ZrWNb2N4 (P3m1)

ZrWNb2N4 was modelled from ZrTaNb2N4 (P3m1; itself made from NbN by substitution) by replacing Ta by W.

r2SCAN: meta-GGA DFT (our DFT code), gave the structure
HSE06: hybrid DFT (our DFT code), relaxed for itself

Computing times, on virtual CPUs of a shared AMD EPYC server
Method | k-points | One run
r2SCAN (our DFT code) | 14×14×3 | 45 s on 1 CPU
TPSS (VASP) | 14×14×3 | not given
OFR2 (VASP) | 14×14×3 | not given
HSE06 (our DFT code) | 11×11×3 | 52 s on 4 CPUs
PBEsol+DMFT (w2dynamics) | 20×20×4 | not given
One run is the wall time to compute the 8-atom cell from scratch, at fixed geometry with those k-points, plus any analysis of its bands, orbitals and charges, which differs between methods. DMFT's k-points and times are for primitive cells, which can have fewer atoms, and one run covers its bands and all the iterations of its loop.

The resistivity is only the part that phonons cause in a perfect, ordered crystal, by the Boltzmann equation with harmonic phonons and no thermal expansion. In tests, half of 74 compounds measured 1.1 to 2 times r2SCAN's value, or 1.2 to 2.1 times PBEsol's, in part from their defects. A quarter measured more, carbides often several times as much, and a few about a third less than was computed. Spin-orbit coupling is left out, and can matter with W: in tests with Ta, W, Re, Ir and Pt, leaving it out put the resistivity 4 to 36% low. With a mean free path under about 3 nm a real metal's resistivity begins to saturate. That is left out, and may be why PBEsol puts titanium's and vanadium's about 25% high. Vanadium's is 60% high in r2SCAN, which makes its coupling too strong. The mean over directions is the inverse of the mean conductivity, and is near a polycrystal's value. HSE06 tends to make a metal's bands too wide and its moments too large, so a GGA is often nearer to measurement.

Method | Formation energy (eV/atom) | Volume per atom (Å³) | Resistivity from phonons at 300 K (mean over directions), in μΩ cm
r2SCAN | −1.116 | 10.82 | 116.8
HSE06 | −1.033 | 10.63 | n/a

It has no band gap in r2SCAN, and the states at the Fermi level are mainly Zr d and Nb d. It has none in HSE06 either. PBEsol in our DFT code disagrees on the resistivity from phonons at 300 K (mean over directions), giving 75.3 μΩ cm. Dynamical mean-field theory (PBEsol+DMFT in w2dynamics; U = 3.1 eV and J = 0.48 eV on Nb d; a static U of 6 eV on N p) describes the paramagnet at 600 K. Such results depend on U and J, and some true Mott insulators stay metals. The paramagnet is a Fermi liquid. It has a mass enhancement of 1.0 and no large unscreened d moment.

At 0 K, r2SCAN finds no imaginary vibration in a supercell of 400 atoms.

Trigonal, P3m1 (No. 156), with a = 2.977 Å, c = 11.276 Å
N 1b (1/3, 2/3, 0.2415), 1b (1/3, 2/3, 0.9973), 1b (1/3, 2/3, 0.7464), 1b (1/3, 2/3, 0.5159)
Zr 1a (0, 0, 0.3730)
Nb 1c (2/3, 1/3, 0.1232), 1a (0, 0, 0.8760)
W 1c (2/3, 1/3, 0.6268)